Computed properties of Na2SrBe2F8 (R-3m)

Na2SrBe2F8 was modelled from K2SrBe2F8 (R-3m) by replacing K by Na.

VASP relaxed the cell in HSE06, with PBE PAW potentials (Be, F, Na_pv, Sr_sv), a 520 eV cutoff, Gaussian smearing of 0.02 eV, 25% exact exchange screened at 0.2 1/Å, and energies, forces and stresses corrected to twice the k-points along each axis by r2SCAN's change. A copy was also relaxed with r2SCAN (VASP) and the machine-learned potential SevenNet-0+D3(BJ).

Computing times, on virtual CPUs of a shared Intel Xeon server
Method | k-points | One run
HSE06 (VASP) | 3×3×3 | 6.5 min on 8 CPUs
r2SCAN (VASP) | 6×6×6 | 4 min on 4 CPUs
r2SCAN0 (VASP) | 3×3×3 | 3.3 min on 12 CPUs
HSE06+BSE (VASP) | 4×4×4 | 10 min on 16 CPUs
SevenNet-0+D3(BJ) | n/a | under 1 s on 1 CPU
One run is the wall time to compute the 13-atom cell from scratch, at fixed geometry with those k-points, plus any analysis of its bands, orbitals and charges, which differs between methods. Semilocal runs correct the energies, forces and stresses of HSE06 (VASP) for a coarse k-mesh, and a single run's time leaves them out. The time of a method with +BSE in its name includes its semilocal bands and screening, but not the run whose gap it borrows.

The HSE06 k-mesh is coarse, which can put its gap about 0.05 eV off.

The crystal is trigonal (R-3m). Its primitive cell in fractional coordinates:
a, b, c = 5.298, 5.298, 6.978 Å; α, β, γ = 90°, 112.31°, 120°
Be 0.8149 0.4074 0.2223
Be 0.1851 0.5926 0.7777
F 0.6488 0.3244 0.9732
F 0.3512 0.6756 0.0268
F 0.9731 0.7258 0.699
F 0.0269 0.2742 0.301
F 0.9731 0.2473 0.699
F 0.0269 0.7527 0.301
F 0.4517 0.7258 0.699
F 0.5483 0.2742 0.301
Na 0.3999 0.2 0.5999
Na 0.6001 0.8 0.4001
Sr 0 0 0

Property | Method and value
Band gap (eV) | HSE06 gives 9.34, r2SCAN gives 8.15
Formation energy (eV/atom) | HSE06 gives −3.424, r2SCAN gives −3.564, SevenNet-0+D3(BJ) gives −3.301
Volume per atom (Å³) | HSE06 gives 11.73, r2SCAN gives 11.34, SevenNet-0+D3(BJ) gives 11.61
Bulk modulus (GPa) | SevenNet-0+D3(BJ) gives 54

In HSE06 the conduction edge is mainly Na s and F s. Excitons were added by the Bethe-Salpeter equation (HSE06+BSE, in VASP), on PBEsol bands moved rigidly to the gap of HSE06. In tests, such excitons' binding energies lay up to 35% above those of published calculations. The ions are held still. In a polar crystal their screening weakens the real binding, at times severalfold if it is well under 1 eV. The equation's k-mesh and limited bands can put its refractive index 5% off, or 10% near the absorption edge. HSE06's gap is often 1 to 3 eV too narrow in a wide-gap crystal, and about 1 eV in a thin film, which puts the excitons too low by as much, and an index up to 15% too high. In HSE06+BSE, the lowest direct exciton's binding energy is 1.71 eV, the lowest bright exciton's energy is 7.65 eV and the mean refractive index at 589 nm is 1.45. The binding energy counts from the smallest direct gap, and that exciton is bright.

At 0 K, SevenNet-0+D3(BJ) finds it unstable, with imaginary vibration at the zone centre (down to 87i cm⁻¹).